Relaxed structures: C6N4

The crystal structure of C6N4 was changed from P21/c to Pm-3m or P-43m. The composition was held, and the atoms and the lattice relaxed within each structure's symmetry.

C6N4 (P21/c), relaxed in HSE06+D3 (VASP) (doubtful: two programs disagree under rVV10):
{"group": "P2_1/c", "cell": {"a": 6.991, "b": 6.143, "c": 9.621, "beta": 129.6}, "sites": [["C", "4e", 0.0731, 0.7446, 0.9262], ["C", "4e", 0.0927, 0.539, 0.0022], ["C", "4e", 0.3143, 0.082, 0.5834], ["N", "4e", 0.0573, 0.5889, 0.3644], ["N", "4e", 0.4944, 0.1799, 0.6497]]}

C6N4 (Pm-3m), relaxed in HSE06+D3 (VASP):
{"group": "Pm-3m", "cell": {"a": 5.041}, "sites": [["C", "12j", 0.1557, 0.1557, 0.5], ["N", "8g", 0.257, 0.257, 0.257]]}

C6N4 (Pm-3m), relaxed in rVV10 (our DFT code):
{"group": "Pm-3m", "cell": {"a": 5.106}, "sites": [["C", "12j", 0.1558, 0.1558, 0.5], ["N", "8g", 0.2572, 0.2572, 0.2572]]}

C6N4 (P-43m), relaxed in HSE06+D3 (VASP):
{"group": "P-43m", "cell": {"a": 5.034}, "sites": [["C", "12i", 0.1557, 0.1557, 0.4966], ["N", "4e", 0.2451, 0.2451, 0.2451], ["N", "4e", 0.2701, 0.2701, 0.7299]]}

C6N4 (P-43m), relaxed in rVV10 (our DFT code):
{"group": "P-43m", "cell": {"a": 5.095}, "sites": [["C", "12i", 0.1558, 0.1558, 0.4955], ["N", "4e", 0.2416, 0.2416, 0.2416], ["N", "4e", 0.2746, 0.2746, 0.7254]]}
